Relaxed structures: C4Cl6

Hydrostatic pressure was applied to C4Cl6. The atoms and the lattice relaxed at each pressure.

C4Cl6 (C2/m), unstable to distortion according to a learned potential, relaxed in HSE06+D3 (VASP) (doubtful: two programs disagree under rVV10):
{"group": "C2/m", "cell": {"a": 8.793, "b": 11.172, "c": 5.916, "beta": 108.53}, "sites": [["C", "4i", 0.0661, 0, 0.0711], ["C", "4i", 0.2265, 0, 0.2395], ["Cl", "4i", 0.2181, 0, 0.5339], ["Cl", "8j", 0.1707, 0.3707, 0.8056]]}

C4Cl6 (C2/m), unstable to distortion according to a learned potential, relaxed in vdW-DF3-opt1 (Quantum ESPRESSO):
{"group": "C2/m", "cell": {"a": 8.237, "b": 10.488, "c": 5.598, "beta": 106.09}, "sites": [["C", "4i", 0.0688, 0, 0.0764], ["C", "4i", 0.2343, 0, 0.252], ["Cl", "4i", 0.2179, 0, 0.5646], ["Cl", "8j", 0.1533, 0.3604, 0.7964]]}

C4Cl6 (C2/m), at 1.5 GPa, relaxed in HSE06+D3 (VASP):
{"group": "C2/m", "cell": {"a": 7.957, "b": 9.776, "c": 5.726, "beta": 105.54}, "sites": [["C", "4i", 0.0692, 0, 0.075], ["C", "4i", 0.2383, 0, 0.2514], ["Cl", "4i", 0.2142, 0, 0.5483], ["Cl", "8j", 0.1449, 0.353, 0.7898]]}

C4Cl6 (C2/m), at 1.5 GPa, relaxed in rVV10 (our DFT code):
{"group": "C2/m", "cell": {"a": 7.78, "b": 9.538, "c": 5.59, "beta": 104.32}, "sites": [["C", "4i", 0.0702, 0, 0.0777], ["C", "4i", 0.2408, 0, 0.2563], ["Cl", "4i", 0.2147, 0, 0.5674], ["Cl", "8j", 0.1363, 0.3464, 0.7869]]}

C4Cl6 (C2/m), at 1.5 GPa, relaxed in r2SCAN+D3(BJ) (our DFT code):
{"group": "C2/m", "cell": {"a": 7.864, "b": 9.75, "c": 5.556, "beta": 104.78}, "sites": [["C", "4i", 0.0693, 0, 0.0776], ["C", "4i", 0.2388, 0, 0.2562], ["Cl", "4i", 0.2152, 0, 0.5664], ["Cl", "8j", 0.1421, 0.3512, 0.7888]]}

C4Cl6 (C2/m), at 1.5 GPa, relaxed in vdW-DF3-opt1 (Quantum ESPRESSO):
{"group": "C2/m", "cell": {"a": 7.714, "b": 9.455, "c": 5.536, "beta": 104.03}, "sites": [["C", "4i", 0.0706, 0, 0.0786], ["C", "4i", 0.2421, 0, 0.2584], ["Cl", "4i", 0.2147, 0, 0.57], ["Cl", "8j", 0.1353, 0.346, 0.786]]}

C4Cl6 (C2/m), at 3 GPa, relaxed in HSE06+D3 (VASP):
{"group": "C2/m", "cell": {"a": 7.669, "b": 9.264, "c": 5.64, "beta": 104.28}, "sites": [["C", "4i", 0.0706, 0, 0.0757], ["C", "4i", 0.2434, 0, 0.254], ["Cl", "4i", 0.2139, 0, 0.5531], ["Cl", "8j", 0.1345, 0.3454, 0.7865]]}

C4Cl6 (C2/m), at 3 GPa, relaxed in rVV10 (our DFT code):
{"group": "C2/m", "cell": {"a": 7.56, "b": 9.092, "c": 5.573, "beta": 103.46}, "sites": [["C", "4i", 0.0716, 0, 0.0774], ["C", "4i", 0.2453, 0, 0.2566], ["Cl", "4i", 0.2143, 0, 0.5666], ["Cl", "8j", 0.1271, 0.3395, 0.785]]}

C4Cl6 (C2/m), at 3 GPa, relaxed in r2SCAN+D3(BJ) (our DFT code):
{"group": "C2/m", "cell": {"a": 7.601, "b": 9.217, "c": 5.533, "beta": 103.77}, "sites": [["C", "4i", 0.0708, 0, 0.0777], ["C", "4i", 0.2437, 0, 0.2574], ["Cl", "4i", 0.2145, 0, 0.5664], ["Cl", "8j", 0.1318, 0.3432, 0.7855]]}

C4Cl6 (C2/m), at 3 GPa, relaxed in vdW-DF3-opt1 (Quantum ESPRESSO):
{"group": "C2/m", "cell": {"a": 7.497, "b": 9.019, "c": 5.513, "beta": 103.24}, "sites": [["C", "4i", 0.072, 0, 0.0785], ["C", "4i", 0.2466, 0, 0.2589], ["Cl", "4i", 0.2146, 0, 0.5697], ["Cl", "8j", 0.1264, 0.339, 0.7842]]}

C4Cl6 (C2/m), at 6 GPa, relaxed in HSE06+D3 (VASP):
{"group": "C2/m", "cell": {"a": 7.378, "b": 8.691, "c": 5.566, "beta": 103.22}, "sites": [["C", "4i", 0.0729, 0, 0.0752], ["C", "4i", 0.2498, 0.5, 0.7452], ["Cl", "4i", 0.2145, 0, 0.5549], ["Cl", "8j", 0.1222, 0.3361, 0.7849]]}

C4Cl6 (C2/m), at 6 GPa, relaxed in rVV10 (our DFT code):
{"group": "C2/m", "cell": {"a": 7.338, "b": 8.625, "c": 5.543, "beta": 102.98}, "sites": [["C", "4i", 0.0738, 0, 0.0764], ["C", "4i", 0.2486, 0.5, 0.744], ["Cl", "4i", 0.2151, 0, 0.5642], ["Cl", "8j", 0.117, 0.3315, 0.7842]]}

C4Cl6 (C2/m), at 6 GPa, relaxed in r2SCAN+D3(BJ) (our DFT code):
{"group": "C2/m", "cell": {"a": 7.345, "b": 8.707, "c": 5.484, "beta": 102.96}, "sites": [["C", "4i", 0.0728, 0, 0.0773], ["C", "4i", 0.2498, 0, 0.2578], ["Cl", "4i", 0.2149, 0, 0.5665], ["Cl", "8j", 0.121, 0.3348, 0.7841]]}

C4Cl6 (C2/m), at 6 GPa, relaxed in vdW-DF3-opt1 (Quantum ESPRESSO):
{"group": "C2/m", "cell": {"a": 7.272, "b": 8.572, "c": 5.465, "beta": 102.69}, "sites": [["C", "4i", 0.0741, 0, 0.078], ["C", "4i", 0.2474, 0.5, 0.7408], ["Cl", "4i", 0.2154, 0, 0.5697], ["Cl", "8j", 0.1165, 0.3312, 0.7834]]}
